Relaxed structures: Cu2InAlTe4

Films of Cu2InAlTe4 with (100) faces were cut to different thicknesses. Each has the bulk's composition, and bare surfaces. Indices refer to the conventional cell of the ordered crystal (I-42m). On the tetragonal axes of the simpler crystal in which Al and In aren't told apart, (100) is of the type {110}. The in-plane lattice was held at the bulk's, and all atoms relaxed.

Cu2InAlTe4 (I-42m), relaxed in HSE06:
{"group": "I-42m", "cell": {"a": 6.141, "c": 12.321}, "sites": [["Al", "2b", 0, 0, 0.5], ["Cu", "4d", 0, 0.5, 0.25], ["In", "2a", 0, 0, 0], ["Te", "8i", 0.2373, 0.2373, 0.6337]]}

The (100) surface of Cu2InAlTe4 (I-42m), 6.1 Å film, relaxed in HSE06:
16
Lattice="12.3191 0 0 0 6.1417 0 0 0 18.9365" pbc="T T F"
Te 11.359 1.023 6.574
Te 0.96 5.118 6.574
In 6.16 3.071 7.228
Al 0 3.071 8.122
Cu 9.891 0.193 8.423
Cu 2.428 5.949 8.423
Te 7.771 1.275 9.207
Te 4.548 4.867 9.207
Te 1.612 1.796 9.729
Te 10.707 4.346 9.729
Cu 3.732 2.878 10.513
Cu 8.587 3.264 10.513
Al 6.16 0 10.815
In 0 0 11.708
Te 5.199 2.048 12.362
Te 7.12 4.094 12.362

The (100) surface of Cu2InAlTe4 (I-42m), 6.1 Å film, relaxed in PBEsol:
16
Lattice="12.1476 0 0 0 6.0892 0 0 0 18.9365" pbc="T T F"
Te 11.146 1.014 6.558
Te 1.002 5.075 6.558
In 6.074 3.045 7.322
Al 0 3.045 8.059
Cu 9.775 0.243 8.433
Cu 2.372 5.846 8.433
Te 7.693 1.284 9.255
Te 4.454 4.806 9.255
Te 1.619 1.761 9.682
Te 10.528 4.328 9.682
Cu 3.702 2.802 10.504
Cu 8.446 3.288 10.504
Al 6.074 0 10.877
In 0 0 11.615
Te 5.072 2.03 12.379
Te 7.076 4.059 12.379

The (100) surface of Cu2InAlTe4 (I-42m), 6.1 Å film, relaxed in r2SCAN:
16
Lattice="12.2566 0 0 0 6.1318 0 0 0 18.9365" pbc="T T F"
Te 11.252 1.029 6.558
Te 1.005 5.102 6.558
In 6.128 3.066 7.288
Al 0 3.066 8.069
Cu 9.852 0.23 8.422
Cu 2.404 5.902 8.422
Te 7.757 1.283 9.252
Te 4.5 4.849 9.252
Te 1.628 1.783 9.685
Te 10.628 4.349 9.685
Cu 3.724 2.836 10.515
Cu 8.533 3.296 10.515
Al 6.128 0 10.868
In 0 0 11.648
Te 5.123 2.037 12.378
Te 7.133 4.095 12.378

The (100) surface of Cu2InAlTe4 (I-42m), 9.1 Å film, relaxed in HSE06:
24
Lattice="12.3191 0 0 0 6.1417 0 0 0 21.9811" pbc="T T F"
Te 11.343 1.034 6.529
Te 0.976 5.108 6.529
In 6.16 3.071 7.254
Al 0 3.071 8.043
Cu 9.718 0.369 8.359
Cu 2.602 5.773 8.359
Te 7.68 1.476 9.394
Te 4.639 4.666 9.394
Te 1.735 1.724 9.511
Te 10.584 4.417 9.511
In 0 0 10.991
Al 6.16 0 10.991
Cu 3.418 3.071 10.991
Cu 8.901 3.071 10.991
Te 10.584 1.724 12.47
Te 1.735 4.417 12.47
Te 4.639 1.476 12.587
Te 7.68 4.666 12.587
Cu 2.602 0.369 13.622
Cu 9.718 5.773 13.622
Al 0 3.071 13.938
In 6.16 3.071 14.727
Te 0.976 1.034 15.452
Te 11.343 5.108 15.452

The (100) surface of Cu2InAlTe4 (I-42m), 9.1 Å film, relaxed in PBEsol:
24
Lattice="12.1476 0 0 0 6.0892 0 0 0 21.9811" pbc="T T F"
Te 11.134 1.04 6.568
Te 1.014 5.049 6.568
In 6.074 3.045 7.267
Al 0 3.045 8.055
Cu 9.622 0.402 8.414
Cu 2.526 5.687 8.414
Te 7.595 1.492 9.403
Te 4.553 4.598 9.403
Te 1.762 1.702 9.524
Te 10.385 4.387 9.524
In 0 0 10.991
Al 6.074 0 10.991
Cu 3.353 3.045 10.991
Cu 8.794 3.045 10.991
Te 10.385 1.702 12.457
Te 1.762 4.387 12.457
Te 4.553 1.492 12.578
Te 7.595 4.598 12.578
Cu 2.526 0.402 13.567
Cu 9.622 5.687 13.567
Al 0 3.045 13.926
In 6.074 3.045 14.715
Te 1.014 1.04 15.413
Te 11.134 5.049 15.413

The (100) surface of Cu2InAlTe4 (I-42m), 9.1 Å film, relaxed in r2SCAN:
24
Lattice="12.2566 0 0 0 6.1318 0 0 0 21.9811" pbc="T T F"
Te 11.231 1.055 6.537
Te 1.026 5.077 6.537
In 6.128 3.066 7.257
Al 0 3.066 8.019
Cu 9.697 0.396 8.381
Cu 2.56 5.736 8.381
Te 7.659 1.488 9.404
Te 4.598 4.644 9.404
Te 1.754 1.717 9.501
Te 10.502 4.415 9.501
In 0 0 10.991
Al 6.128 0 10.991
Cu 3.369 3.066 10.991
Cu 8.888 3.066 10.991
Te 10.502 1.717 12.48
Te 1.754 4.415 12.48
Te 4.598 1.488 12.578
Te 7.659 4.644 12.578
Cu 2.56 0.396 13.6
Cu 9.697 5.736 13.6
Al 0 3.066 13.962
In 6.128 3.066 14.724
Te 1.026 1.055 15.444
Te 11.231 5.077 15.444

The (100) surface of Cu2InAlTe4 (I-42m), 12.2 Å film, relaxed in HSE06:
32
Lattice="12.3191 0 0 0 6.1417 0 0 0 25.0257" pbc="T T F"
Te 11.334 1.021 6.496
Te 0.985 5.12 6.496
In 6.16 3.071 7.288
Al 0 3.071 7.993
Cu 9.737 0.314 8.326
Cu 2.582 5.828 8.326
Te 7.748 1.459 9.388
Te 4.572 4.683 9.388
Te 1.709 1.761 9.496
Te 10.61 4.381 9.496
Al 6.16 0 10.894
In 0 0 10.98
Cu 9.121 2.907 11.039
Cu 3.198 3.235 11.039
Te 4.539 1.491 12.394
Te 7.78 4.651 12.394
Te 10.699 1.58 12.631
Te 1.62 4.562 12.631
Cu 2.961 0.164 13.987
In 6.16 3.071 14.046
Cu 9.358 5.978 13.987
Al 0 3.071 14.132
Te 7.869 1.31 15.53
Te 4.45 4.832 15.53
Te 1.588 1.612 15.637
Te 10.731 4.53 15.637
Cu 3.578 2.757 16.699
Cu 8.741 3.385 16.699
Al 6.16 0 17.032
In 0 0 17.738
Te 5.174 2.049 18.529
Te 7.145 4.092 18.529

The (100) surface of Cu2InAlTe4 (I-42m), 12.2 Å film, relaxed in PBEsol:
32
Lattice="12.1476 0 0 0 6.0892 0 0 0 25.0257" pbc="T T F"
Te 11.118 1.022 6.55
Te 1.03 5.067 6.55
In 6.074 3.045 7.338
Al 0 3.045 7.998
Cu 9.633 0.346 8.399
Cu 2.514 5.743 8.399
Te 7.663 1.472 9.431
Te 4.485 4.617 9.431
Te 1.746 1.756 9.506
Te 10.401 4.333 9.506
In 0 0 10.927
Al 6.074 0 10.936
Cu 9.002 2.891 11.061
Cu 3.146 3.198 11.061
Te 4.44 1.493 12.415
Te 7.708 4.596 12.415
Te 10.514 1.551 12.611
Te 1.634 4.538 12.611
Cu 2.928 0.153 13.964
Cu 9.219 5.936 13.964
Al 0 3.045 14.09
In 6.074 3.045 14.098
Te 7.82 1.288 15.519
Te 4.327 4.801 15.519
Te 1.589 1.572 15.595
Te 10.559 4.517 15.595
Cu 3.559 2.699 16.626
Cu 8.588 3.39 16.626
Al 6.074 0 17.027
In 0 0 17.688
Te 5.044 2.022 18.475
Te 7.104 4.067 18.475

The (100) surface of Cu2InAlTe4 (I-42m), 12.2 Å film, relaxed in r2SCAN:
32
Lattice="12.2566 0 0 0 6.1318 0 0 0 25.0257" pbc="T T F"
Te 11.219 1.039 6.51
Te 1.038 5.093 6.51
In 6.128 3.066 7.305
Al 0 3.066 7.963
Cu 9.711 0.339 8.355
Cu 2.546 5.793 8.355
Te 7.725 1.468 9.41
Te 4.532 4.664 9.41
Te 1.734 1.765 9.482
Te 10.523 4.367 9.482
In 0 0 10.943
Al 6.128 0 10.915
Cu 9.087 2.916 11.043
Cu 3.17 3.216 11.043
Te 4.495 1.496 12.405
Te 7.761 4.636 12.405
Te 10.624 1.57 12.62
Te 1.633 4.562 12.62
Cu 2.959 0.15 13.982
Cu 9.298 5.982 13.982
Al 0 3.066 14.111
In 6.128 3.066 14.082
Te 7.862 1.301 15.543
Te 4.395 4.831 15.543
Te 1.597 1.598 15.615
Te 10.66 4.534 15.615
Cu 3.582 2.727 16.671
Cu 8.674 3.404 16.671
Al 6.128 0 17.063
In 0 0 17.721
Te 5.091 2.027 18.516
Te 7.166 4.104 18.516

The (100) surface of Cu2InAlTe4 (I-42m), 15.2 Å film, relaxed in HSE06:
40
Lattice="12.3191 0 0 0 6.1417 0 0 0 28.0703" pbc="T T F"
Te 11.336 1.025 6.485
Te 0.983 5.116 6.485
In 6.16 3.071 7.249
Al 0 3.071 7.989
Cu 9.74 0.331 8.321
Cu 2.579 5.811 8.321
Te 7.741 1.478 9.367
Te 4.578 4.663 9.367
Te 1.703 1.745 9.491
Te 10.616 4.397 9.491
Al 6.16 0 10.864
In 0 0 10.996
Cu 9.089 2.951 11.019
Cu 3.23 3.19 11.019
Te 4.555 1.453 12.398
Te 7.764 4.689 12.398
Te 10.65 1.597 12.603
Te 1.669 4.545 12.603
Cu 3.14 0 14.035
Cu 9.179 0 14.035
Al 0 3.071 14.035
In 6.16 3.071 14.035
Te 1.669 1.597 15.468
Te 10.65 4.545 15.468
Te 7.764 1.453 15.672
Te 4.555 4.689 15.672
In 0 0 17.075
Cu 3.23 2.951 17.051
Cu 9.089 3.19 17.051
Al 6.16 0 17.206
Te 10.616 1.745 18.579
Te 1.703 4.397 18.579
Te 4.578 1.478 18.704
Te 7.741 4.663 18.704
Cu 2.579 0.331 19.749
Cu 9.74 5.811 19.749
Al 0 3.071 20.082
In 6.16 3.071 20.821
Te 0.983 1.025 21.585
Te 11.336 5.116 21.585

The (100) surface of Cu2InAlTe4 (I-42m), 15.2 Å film, relaxed in PBEsol:
40
Lattice="12.1476 0 0 0 6.0892 0 0 0 28.0703" pbc="T T F"
Te 11.12 1.027 6.55
Te 1.028 5.062 6.55
In 6.074 3.045 7.303
Al 0 3.045 8.006
Cu 9.635 0.363 8.404
Cu 2.513 5.727 8.404
Te 7.661 1.504 9.42
Te 4.487 4.585 9.42
Te 1.733 1.734 9.517
Te 10.415 4.355 9.517
Al 6.074 0 10.897
In 0 0 10.978
Cu 8.982 2.937 11.06
Cu 3.166 3.152 11.06
Te 4.443 1.436 12.421
Te 7.705 4.654 12.421
Te 10.465 1.574 12.61
Te 1.683 4.515 12.61
Cu 3.084 0 14.035
Cu 9.064 0 14.035
Al 0 3.045 14.035
In 6.074 3.045 14.035
Te 1.683 1.574 15.46
Te 10.465 4.515 15.46
Te 7.705 1.436 15.649
Te 4.443 4.654 15.649
Cu 3.166 2.937 17.01
Cu 8.982 3.152 17.01
In 0 0 17.093
Al 6.074 0 17.173
Te 10.415 1.734 18.553
Te 1.733 4.355 18.553
Te 4.487 1.504 18.65
Te 7.661 4.585 18.65
Cu 2.513 0.363 19.666
Cu 9.635 5.727 19.666
Al 0 3.045 20.065
In 6.074 3.045 20.767
Te 1.028 1.027 21.52
Te 11.12 5.062 21.52

The (100) surface of Cu2InAlTe4 (I-42m), 15.2 Å film, relaxed in r2SCAN:
40
Lattice="12.2566 0 0 0 6.1318 0 0 0 28.0703" pbc="T T F"
Te 11.221 1.044 6.5
Te 1.036 5.088 6.5
In 6.128 3.066 7.264
Al 0 3.066 7.96
Cu 9.713 0.356 8.35
Cu 2.543 5.776 8.35
Te 7.72 1.493 9.39
Te 4.536 4.638 9.39
Te 1.724 1.746 9.482
Te 10.532 4.386 9.482
Al 6.128 0 10.875
In 0 0 10.973
Cu 9.063 2.959 11.03
Cu 3.194 3.173 11.03
Te 4.504 1.448 12.405
Te 7.752 4.684 12.405
Te 10.576 1.59 12.604
Te 1.681 4.541 12.604
Cu 3.117 0 14.035
Cu 9.14 0 14.035
Al 0 3.066 14.035
In 6.128 3.066 14.035
Te 1.681 1.59 15.467
Te 10.576 4.541 15.467
Te 7.752 1.448 15.665
Te 4.504 4.684 15.665
Cu 3.194 2.959 17.041
Cu 9.063 3.173 17.041
In 0 0 17.098
Al 6.128 0 17.195
Te 10.532 1.746 18.589
Te 1.724 4.386 18.589
Te 4.536 1.493 18.68
Te 7.72 4.638 18.68
Cu 2.543 0.356 19.72
Cu 9.713 5.776 19.72
Al 0 3.066 20.11
In 6.128 3.066 20.807
Te 1.036 1.044 21.57
Te 11.221 5.088 21.57
